Crystal record: La2NiTiO6 (R-3)

The starting structure is a calculated one from the Alexandria database (agm002175317).

We optimised the atoms and lattice with plane-wave HSE06, keeping the symmetry. We then ran r2SCAN+rVV10 on the result. For comparison we relaxed it with r2SCAN and the machine-learned potential CHGNet 0.3.0.

Computing times, on virtual CPUs of a shared AMD EPYC server
Method | k-points | One run
HSE06 | 7×7×7 | 68 s on 8 CPUs
r2SCAN | 7×7×7 | 2.2 min on 1 CPU
r2SCAN+rVV10 | 7×7×7 | 57 s on 1 CPU
HSEsol | 4×4×4 | 74 s on 2 CPUs
CHGNet 0.3.0 | n/a | under 1 s on 1 CPU
PBEsol+DMFT (w2dynamics) | 8×8×8 | not given
One run is the wall time to compute the 10-atom cell from scratch, at fixed geometry with those k-points, plus any analysis of its bands, orbitals and charges, which differs between methods. DMFT's k-points and times are for primitive cells, which can have fewer atoms, and one run covers its bands and all the iterations of its loop.

Bulk La2NiTiO6 was computed with parallel spins. At its relaxed geometry under PBEsol, the lower of two antiparallel starts ends about 30 meV per magnetic atom lower, so the moment, gap and stability given are not the ground state's.

The crystal is trigonal, R-3 (No. 148, hexagonal axes), with a = 5.580 Å, c = 13.346 Å. Its sites are O 18f (0.2445, 0.3452, 0.0847); Ti 3b (0, 0, 1/2); Ni 3a (0, 0, 0); La 6c (0, 0, 0.2494). La has 3 O at 2.39 Å; Ti has 6 O at 1.94 Å; Ni has 6 O at 2.05 Å.

Property | Method and value
Band gap (eV) | HSE06 gives 4.25, r2SCAN gives 2.34, r2SCAN+rVV10 gives 2.38
Formation energy (eV/atom) | HSE06 gives −3.132, r2SCAN gives −3.202
Spin moment per atom (μB) | HSE06 gives 0.20, r2SCAN gives 0.20, r2SCAN+rVV10 gives 0.20
Volume per atom (Å³) | HSE06 gives 12.00, r2SCAN gives 12.03, CHGNet 0.3.0 gives 12.33
Bulk modulus (GPa) | CHGNet 0.3.0 gives 153

PBEsol in a DFT program disagrees on the band gap, giving 0.93 eV. Dynamical mean-field theory (PBEsol+DMFT in w2dynamics; U = 8.9 eV and J = 0.93 eV on Ni d; a static U of 8 eV on O p; no 4f states) describes the paramagnet at 600 K. Such results depend on U and J, and a gap is typically 0.6 eV off. The paramagnet is an insulator, whose states are 49% Ni d just below the gap and 0% just above. It has a gap of about 3.1 eV and unscreened d moments of up to 1.8 μB.

A sample of this composition has been made, with a cell that fits Pnma (Souza et al., 2021).

At 0 K, CHGNet 0.3.0 finds no imaginary vibration in a supercell of 80 atoms.